Mg4SSeTe2 (P1)

Mg4SSeTe2 was derived from Cd4SSeTe2 (Pm; itself made from Cd2SeTe by substitution) by replacing Cd by Mg, then rearranging the S and Te atoms into a pattern of space group P1.

We optimised the atoms and lattice with plane-wave PBEsol in VASP. We then ran the hybrid HSE06@PBE (GPAW) on the result. For comparison we relaxed it with the machine-learned potential PET-OMAD-S.

Computing times, on virtual CPUs of a shared server
Method | k-points | One run
PBEsol (VASP) | 4×4×4 | not given
r2SCAN+D4 (VASP) | 4×4×4 | not given
HSE06@PBE (GPAW) | 2×2×2 | 3.6 min on 4 CPUs
PET-OMAD-S | n/a | under 1 s on 1 CPU
One run is the wall time to compute the 16-atom cell from scratch, at fixed geometry with those k-points, plus any analysis of its bands, orbitals and charges, which differs between methods.

Spin-orbit coupling is left out of the properties listed below, though the crystal holds Te. The formation energy's elemental references include the S8 molecule.

The crystal is triclinic (P1). Its primitive cell in POSCAR format:
Mg4SSeTe2
1.0
-6.9765 4.3238 -0.0115
6.9853 4.3379 -0.0075
-0.0065 -4.3144 -7.5198
Te Se Mg S
4 2 8 2
Direct
0.4085 0.2621 0.1715
0.8845 0.7776 0.1733
0.8108 0.1896 0.9902
0.3141 0.6975 0.502
0.382 0.2773 0.6664
0.8997 0.7622 0.6636
0.597 0.051 0.179
0.1001 0.5946 0.1527
0.0005 0.9871 0.982
0.4743 0.4962 0.9871
0.5836 0.1087 0.6524
0.0762 0.5674 0.6757
0.5147 0.5053 0.5151
0.9943 0.0156 0.5223
0.3086 0.6856 0.9927
0.8138 0.1928 0.5071

Property | Method and value
Band gap (eV) | PBEsol gives 1.93, HSE06@PBE gives 2.81
Formation energy (eV/atom) | PBEsol gives −1.040, PET-OMAD-S gives −1.046
Volume per atom (Å³) | PBEsol gives 28.45, PET-OMAD-S gives 28.45
Bulk modulus (GPa) | PET-OMAD-S gives 40

In PBEsol the gap is direct in this ordered cell; the valence edge is mainly Te p; the conduction edge is mainly Mg s, Te s and S s.

At 0 K, PET-OMAD-S finds no imaginary vibration at the zone centre. In PBEsol another ordering, of space group Pm, lies 11 meV/atom lower.